Relaxed structures: CdZnO2

Films of CdZnO2 with (100) faces were cut to different thicknesses. Each has the bulk's composition, and bare surfaces. Indices refer to the conventional cell of the ordered crystal (Pmn21). The in-plane lattice was held at the bulk's, and all atoms relaxed.

CdZnO2 (Pmn21), relaxed in PBEsol (Quantum ESPRESSO):
{"group": "Pmn2_1", "cell": {"a": 3.383, "b": 6.102, "c": 5.319}, "sites": [["Cd", "2a", 0, 0.1023, 0.5108], ["O", "2a", 0, 0.1108, 0.0934], ["O", "2a", 0, 0.4452, 0.6307], ["Zn", "2a", 0, 0.4209, 0.0045]]}

The (100) surface of CdZnO2 (Pmn21), 5.1 Å film, relaxed in PBEsol (Quantum ESPRESSO):
12
Lattice="6.102 0 0 0 5.319 0 0 0 16.3881" pbc="T T F"
O 5.497 3.183 6.399
O 3.353 0.768 6.562
Cd 5.314 5.289 6.559
Zn 3.771 2.576 6.804
Zn 2.491 0.097 8.194
O 0.576 0.512 8.194
Cd 0.603 2.743 8.194
O 2.687 3.431 8.194
Zn 3.771 2.576 9.585
O 3.353 0.768 9.826
Cd 5.314 5.289 9.829
O 5.497 3.183 9.989

The (100) surface of CdZnO2 (Pmn21), 6.8 Å film, relaxed in PBEsol (Quantum ESPRESSO):
16
Lattice="6.102 0 0 0 5.319 0 0 0 18.0822" pbc="T T F"
O 5.516 3.167 6.365
O 3.419 0.782 6.579
Cd 5.36 5.275 6.554
Zn 3.825 2.582 6.93
Zn 2.523 0.065 8.121
Cd 0.64 2.724 8.098
O 0.615 0.494 8.173
O 2.714 3.413 8.256
O 3.388 0.754 9.826
O 5.487 3.154 9.909
Cd 5.462 0.065 9.984
Zn 3.578 2.725 9.962
Zn 2.277 5.242 11.152
Cd 0.742 2.615 11.528
O 2.683 3.442 11.503
O 0.585 0.507 11.718

The (100) surface of CdZnO2 (Pmn21), 8.5 Å film, relaxed in PBEsol (Quantum ESPRESSO):
20
Lattice="6.102 0 0 0 5.319 0 0 0 19.7762" pbc="T T F"
O 5.478 3.16 6.33
Cd 5.331 5.268 6.51
O 3.394 0.77 6.626
Zn 3.793 2.58 6.916
O 0.604 0.497 8.115
Cd 0.601 2.727 8.076
Zn 2.514 0.07 8.2
O 2.676 3.406 8.251
Cd 5.476 0.074 9.888
O 3.364 0.722 9.888
Zn 3.55 2.699 9.888
O 5.466 3.148 9.888
O 2.676 3.406 11.526
Zn 2.514 0.07 11.576
O 0.604 0.497 11.661
Cd 0.601 2.727 11.7
Zn 3.793 2.58 12.861
O 3.394 0.77 13.151
Cd 5.331 5.268 13.266
O 5.478 3.16 13.446

The (100) surface of CdZnO2 (Pmn21), 10.2 Å film, relaxed in PBEsol (Quantum ESPRESSO):
24
Lattice="6.102 0 0 0 5.319 0 0 0 21.4703" pbc="T T F"
O 5.503 3.156 6.309
Cd 5.365 5.265 6.496
O 3.436 0.777 6.647
Zn 3.835 2.586 6.954
Cd 0.65 2.719 8.033
O 0.641 0.492 8.101
Zn 2.548 0.061 8.205
O 2.71 3.4 8.285
O 5.479 3.149 9.823
Cd 5.51 0.072 9.875
O 3.402 0.719 9.896
Zn 3.572 2.699 9.955
Zn 2.53 0.04 11.515
O 0.623 0.49 11.648
Cd 0.592 2.732 11.596
O 2.7 3.379 11.574
O 3.392 0.74 13.186
Zn 3.554 2.721 13.265
Cd 5.452 0.06 13.438
O 5.461 3.152 13.369
Zn 2.267 5.245 14.516
O 2.666 3.436 14.824
Cd 0.737 2.605 14.975
O 0.599 0.497 15.161
